Monoclinic Mn3ZnS2Te2 from first principles

This crystal was built from Cd3HgS2Te2 (R3m; itself made from CdS by substitution) by replacing Hg by Zn, then replacing Cd by Mn.

The geometry is from HSE06 (our DFT code, 420 eV cutoff) under symmetry constraints. Values from r2SCAN (our DFT code) follow a separate relaxation.

Computing times, on virtual CPUs of a shared AMD EPYC server
Method | k-points | One run
HSE06 (our DFT code) | 3×2×1 | 89 s on 2 CPUs
r2SCAN (our DFT code) | 6×4×2 | 2.7 min on 2 CPUs
r2SCAN+rVV10 (our DFT code) | 6×4×2 | 77 s on 2 CPUs
revPBE0 (VASP) | 4×2×1 | not given
PBEsol+DMFT (w2dynamics) | 8×6×2 | not given
One run is the wall time to compute the 16-atom cell from scratch, at fixed geometry with those k-points, plus any analysis of its bands, orbitals and charges, which differs between methods. Semilocal runs correct the energies, forces and stresses of HSE06 (our DFT code) for a coarse k-mesh, and a single run's time leaves them out. DMFT's k-points and times are for primitive cells, which can have fewer atoms, and one run covers its bands and all the iterations of its loop.

To within 0.02 Å, the relaxed crystal has the higher symmetry Cm. In a test of crystals so near a higher symmetry, about one in twenty had stopped over 1 meV per atom short of its minimum. Spin-orbit coupling is left out of the properties listed below, though the crystal holds Te. The formation energy's elemental references include antiferromagnetic fcc Mn and the S8 molecule. The HSE06 k-mesh is coarse, which can put its gap about 0.1 eV off. Bulk Mn3ZnS2Te2 was computed with one antiparallel order, which can lower its symmetry. At its relaxed geometry under PBEsol, the parallel order ends about 355 meV per magnetic atom higher, and no other order was tried.

The crystal is monoclinic (Pm). Its primitive cell in fractional coordinates:
a, b, c = 4.216, 7.23, 13.973 Å; α, β, γ = 79.51°, 90°, 90°
S 0 0.0621 0.8156
S 0.5 0.0614 0.3064
S 0.5 0.5621 0.8156
S 0 0.5614 0.3063
Mn 0 0.7444 0.77
Mn 0.5 0.0109 0.4826
Mn 0 0.2417 0.2612
Mn 0.5 0.2445 0.7699
Mn 0 0.511 0.4825
Mn 0.5 0.7417 0.2614
Te 0 0.8153 0.5683
Te 0 0.3117 0.0591
Te 0.5 0.3155 0.5682
Te 0.5 0.8118 0.0592
Zn 0 0.0022 0.9868
Zn 0.5 0.5023 0.9869

Band gap (eV): HSE06 gives 2.16, r2SCAN gives 1.37
Formation energy (eV/atom): HSE06 gives −0.890, r2SCAN gives −0.819
Volume per atom (Å³): HSE06 gives 26.18, r2SCAN gives 25.35
Harmonic-mean electron mass (m_e): r2SCAN gives 1.432

PBEsol in our DFT code disagrees on the harmonic-mean electron mass, giving 2.247 m_e. revPBE0 typically makes a semiconductor's gap 0.6 eV too wide. The hybrid revPBE0 in the program VASP disagrees on the band gap, giving 2.90 eV. Dynamical mean-field theory (PBEsol+DMFT in w2dynamics; U = 6 eV and J = 0.76 eV on Mn d; a static U of 3 eV on S p and 2 eV on Te p) describes the paramagnet at 600 K. Such results depend on U and J, and a gap is typically 0.6 eV off. The paramagnet is an insulator, whose gap is set by a wide band with few states. It has a gap of about 1.8 eV and unscreened d moments of up to 4.8 μB.

At 0 K, HSE06 finds no imaginary vibration at the zone centre. The machine-learned potential MACE-MPA-0 relaxes the crystal into a higher symmetry, or very nearly so.